Relaxed structures: ScRuSi

Films of ScRuSi with (10-10) faces were cut to different thicknesses. Each has the bulk's composition, and bare surfaces. The in-plane lattice was held at the bulk's, and all atoms relaxed.

ScRuSi (P-62m), relaxed in r2SCAN:
{"group": "P-62m", "cell": {"a": 6.895, "c": 3.356}, "sites": [["Ru", "3g", 0, 0.7484, 0.5], ["Sc", "3f", 0, 0.4006, 0], ["Si", "1a", 0, 0, 0], ["Si", "2d", "1/3", "2/3", 0.5]]}

The (10-10) surface of ScRuSi (P-62m), 5.9 Å film, relaxed in r2SCAN:
9
Lattice="6.895 0 0 0 3.3561 0 0 0 17.7588" pbc="T T F"
Sc 4.767 0 6.585
Si 0.124 1.678 6.72
Ru 2.54 1.678 7.432
Sc 0.661 0 8.879
Si 3.408 0 8.879
Ru 5.202 1.678 8.879
Ru 2.54 1.678 10.327
Si 0.124 1.678 11.038
Sc 4.767 0 11.174

The (10-10) surface of ScRuSi (P-62m), 5.9 Å film, relaxed in PBEsol:
9
Lattice="6.8461 0 0 0 3.3384 0 0 0 17.7588" pbc="T T F"
Sc 4.71 0 6.582
Si 0.117 1.669 6.744
Ru 2.527 1.669 7.433
Sc 0.671 0 8.879
Si 3.4 0 8.879
Ru 5.183 1.669 8.879
Ru 2.527 1.669 10.326
Si 0.117 1.669 11.015
Sc 4.71 0 11.177

The (10-10) surface of ScRuSi (P-62m), 11.9 Å film, relaxed in r2SCAN:
18
Lattice="6.895 0 0 0 3.3561 0 0 0 23.6879" pbc="T T F"
Sc 4.763 0 6.554
Si 0.11 1.678 6.717
Ru 2.539 1.678 7.44
Sc 0.666 0 8.843
Ru 5.196 1.678 8.85
Si 3.426 0 8.874
Ru 2.581 1.678 10.389
Si 0.011 1.678 10.847
Sc 4.841 0 11.242
Sc 1.394 0 12.446
Si 3.458 1.678 12.84
Ru 6.029 1.678 13.299
Sc 4.113 0 14.845
Si 6.874 0 14.814
Ru 1.749 1.678 14.838
Ru 5.986 1.678 16.248
Si 3.557 1.678 16.971
Sc 1.315 0 17.134

The (10-10) surface of ScRuSi (P-62m), 11.9 Å film, relaxed in PBEsol:
18
Lattice="6.8461 0 0 0 3.3384 0 0 0 23.6879" pbc="T T F"
Sc 4.705 0 6.578
Si 0.102 1.669 6.76
Ru 2.52 1.669 7.466
Sc 0.666 0 8.864
Si 3.41 0 8.9
Ru 5.17 1.669 8.862
Ru 2.562 1.669 10.405
Si 0.012 1.669 10.853
Sc 4.813 0 11.25
Sc 1.39 0 12.438
Si 3.436 1.669 12.835
Ru 5.985 1.669 13.283
Sc 4.089 0 14.823
Si 6.833 0 14.788
Ru 1.747 1.669 14.825
Ru 5.943 1.669 16.222
Si 3.525 1.669 16.928
Sc 1.282 0 17.11

The (10-10) surface of ScRuSi (P-62m), 17.8 Å film, relaxed in r2SCAN:
27
Lattice="6.895 0 0 0 3.3561 0 0 0 29.617" pbc="T T F"
Sc 4.758 0 6.533
Si 0.105 1.678 6.69
Ru 2.537 1.678 7.419
Sc 0.661 0 8.814
Ru 5.191 1.678 8.832
Si 3.422 0 8.853
Ru 2.578 1.678 10.367
Si 0.008 1.678 10.824
Sc 4.836 0 11.222
Sc 1.39 0 12.418
Si 3.455 1.678 12.818
Ru 6.034 1.678 13.303
Si 0.007 0 14.808
Sc 4.142 0 14.808
Ru 1.745 1.678 14.808
Ru 6.034 1.678 16.314
Si 3.455 1.678 16.799
Sc 1.39 0 17.199
Sc 4.836 0 18.395
Si 0.008 1.678 18.793
Ru 2.578 1.678 19.25
Sc 0.661 0 20.803
Si 3.422 0 20.764
Ru 5.191 1.678 20.785
Ru 2.537 1.678 22.198
Si 0.105 1.678 22.927
Sc 4.758 0 23.084

The (10-10) surface of ScRuSi (P-62m), 17.8 Å film, relaxed in PBEsol:
27
Lattice="6.8461 0 0 0 3.3384 0 0 0 29.617" pbc="T T F"
Sc 4.7 0 6.577
Si 0.097 1.669 6.753
Ru 2.517 1.669 7.466
Sc 0.66 0 8.857
Si 3.405 0 8.9
Ru 5.164 1.669 8.865
Ru 2.558 1.669 10.403
Si 0.009 1.669 10.85
Sc 4.807 0 11.251
Sc 1.384 0 12.432
Si 3.433 1.669 12.832
Ru 5.99 1.669 13.308
Si 0.009 0 14.808
Sc 4.11 0 14.808
Ru 1.741 1.669 14.808
Ru 5.99 1.669 16.309
Si 3.433 1.669 16.785
Sc 1.384 0 17.185
Sc 4.807 0 18.366
Si 0.009 1.669 18.767
Ru 2.558 1.669 19.214
Si 3.405 0 20.717
Sc 0.66 0 20.76
Ru 5.164 1.669 20.752
Ru 2.517 1.669 22.151
Si 0.097 1.669 22.864
Sc 4.7 0 23.04
